Relaxed structures: ZrH2

Hydrostatic pressure was applied to ZrH2. The atoms and the lattice relaxed at each pressure.

ZrH2 (I4/mmm), relaxed in PBEsol (VASP):
{"group": "I4/mmm", "cell": {"a": 3.523, "c": 4.313}, "sites": [["H", "4d", 0, 0.5, 0.25], ["Zr", "2a", 0, 0, 0]]}

ZrH2 (I4/mmm), relaxed in PW91 (ABINIT):
{"group": "I4/mmm", "cell": {"a": 3.539, "c": 4.417}, "sites": [["H", "4d", 0, 0.5, 0.25], ["Zr", "2a", 0, 0, 0]]}

ZrH2 (I4/mmm), at 4 GPa, relaxed in PBEsol (VASP):
{"group": "I4/mmm", "cell": {"a": 3.502, "c": 4.247}, "sites": [["H", "4d", 0, 0.5, 0.25], ["Zr", "2a", 0, 0, 0]]}

ZrH2 (I4/mmm), at 4 GPa, relaxed in PW91 (ABINIT):
{"group": "I4/mmm", "cell": {"a": 3.517, "c": 4.344}, "sites": [["H", "4d", 0, 0.5, 0.25], ["Zr", "2a", 0, 0, 0]]}

ZrH2 (I4/mmm), at 4 GPa, relaxed in r2SCAN (VASP):
{"group": "I4/mmm", "cell": {"a": 3.507, "c": 4.339}, "sites": [["H", "4d", 0, 0.5, 0.25], ["Zr", "2a", 0, 0, 0]]}

ZrH2 (I4/mmm), at 8 GPa, relaxed in PBEsol (VASP):
{"group": "I4/mmm", "cell": {"a": 3.483, "c": 4.189}, "sites": [["H", "4d", 0, 0.5, 0.25], ["Zr", "2a", 0, 0, 0]]}

ZrH2 (I4/mmm), at 8 GPa, relaxed in PW91 (ABINIT):
{"group": "I4/mmm", "cell": {"a": 3.497, "c": 4.278}, "sites": [["H", "4d", 0, 0.5, 0.25], ["Zr", "2a", 0, 0, 0]]}

ZrH2 (I4/mmm), at 8 GPa, relaxed in r2SCAN (VASP):
{"group": "I4/mmm", "cell": {"a": 3.487, "c": 4.28}, "sites": [["H", "4d", 0, 0.5, 0.25], ["Zr", "2a", 0, 0, 0]]}

ZrH2 (I4/mmm), at 12 GPa, relaxed in PBEsol (VASP):
{"group": "I4/mmm", "cell": {"a": 3.465, "c": 4.135}, "sites": [["H", "4d", 0, 0.5, 0.25], ["Zr", "2a", 0, 0, 0]]}

ZrH2 (I4/mmm), at 12 GPa, relaxed in PW91 (ABINIT):
{"group": "I4/mmm", "cell": {"a": 3.479, "c": 4.219}, "sites": [["H", "4d", 0, 0.5, 0.25], ["Zr", "2a", 0, 0, 0]]}

ZrH2 (I4/mmm), at 12 GPa, relaxed in r2SCAN (VASP):
{"group": "I4/mmm", "cell": {"a": 3.468, "c": 4.226}, "sites": [["H", "4d", 0, 0.5, 0.25], ["Zr", "2a", 0, 0, 0]]}

ZrH2 (I4/mmm), at 12 GPa, relaxed in LDA (SIESTA):
{"group": "I4/mmm", "cell": {"a": 3.451, "c": 4.121}, "sites": [["H", "4d", 0, 0.5, 0.25], ["Zr", "2a", 0, 0, 0]]}
